Relaxed structures: LiYS2

In LiYS2, every S atom was replaced by Se or Te. Each began in the structure of LiYS2, and the atoms and the lattice relaxed within its symmetry.

LiYS2 (R-3m), relaxed in PBEsol (GPAW):
{"group": "R-3m", "cell": {"a": 3.862, "c": 18.226}, "sites": [["Li", "3a", 0, 0, 0], ["S", "6c", 0, 0, 0.2507], ["Y", "3b", 0, 0, 0.5]]}

LiYS2 (R-3m), relaxed in WC (Quantum ESPRESSO):
{"group": "R-3m", "cell": {"a": 3.867, "c": 18.237}, "sites": [["Li", "3a", 0, 0, 0], ["S", "6c", 0, 0, 0.2508], ["Y", "3b", 0, 0, 0.5]]}

LiYSe2 (R-3m), relaxed in PBEsol (GPAW):
{"group": "R-3m", "cell": {"a": 4.01, "c": 19.159}, "sites": [["Li", "3a", 0, 0, 0], ["Se", "6c", 0, 0, 0.2516], ["Y", "3b", 0, 0, 0.5]]}

LiYSe2 (R-3m), relaxed in WC (Quantum ESPRESSO):
{"group": "R-3m", "cell": {"a": 4.016, "c": 19.177}, "sites": [["Li", "3a", 0, 0, 0], ["Se", "6c", 0, 0, 0.2517], ["Y", "3b", 0, 0, 0.5]]}

LiYSe2 (R-3m), relaxed in LDA (SIESTA):
{"group": "R-3m", "cell": {"a": 3.98, "c": 18.899}, "sites": [["Li", "3a", 0, 0, 0], ["Se", "6c", 0, 0, 0.2524], ["Y", "3b", 0, 0, 0.5]]}

LiYTe2 (R-3m), relaxed in WC (Quantum ESPRESSO):
{"group": "R-3m", "cell": {"a": 4.283, "c": 20.862}, "sites": [["Li", "3a", 0, 0, 0], ["Te", "6c", 0, 0, 0.2525], ["Y", "3b", 0, 0, 0.5]]}

LiYSe2 (R-3m), held on the lattice of LiYS2, relaxed in PBEsol (GPAW):
{"group": "R-3m", "cell": {"a": 3.862, "c": 18.226}, "sites": [["Li", "3a", 0, 0, 0], ["Se", "6c", 0, 0, 0.2561], ["Y", "3b", 0, 0, 0.5]]}

LiYSe2 (R-3m), held on the lattice of LiYS2, relaxed in WC (Quantum ESPRESSO):
{"group": "R-3m", "cell": {"a": 3.867, "c": 18.237}, "sites": [["Li", "3a", 0, 0, 0], ["Se", "6c", 0, 0, 0.2563], ["Y", "3b", 0, 0, 0.5]]}

LiYSe2 (R-3m), held on the lattice of LiYS2, relaxed in r2SCAN (VASP):
{"group": "R-3m", "cell": {"a": 3.904, "c": 18.474}, "sites": [["Li", "3a", 0, 0, 0], ["Se", "6c", 0, 0, 0.2554], ["Y", "3b", 0, 0, 0.5]]}
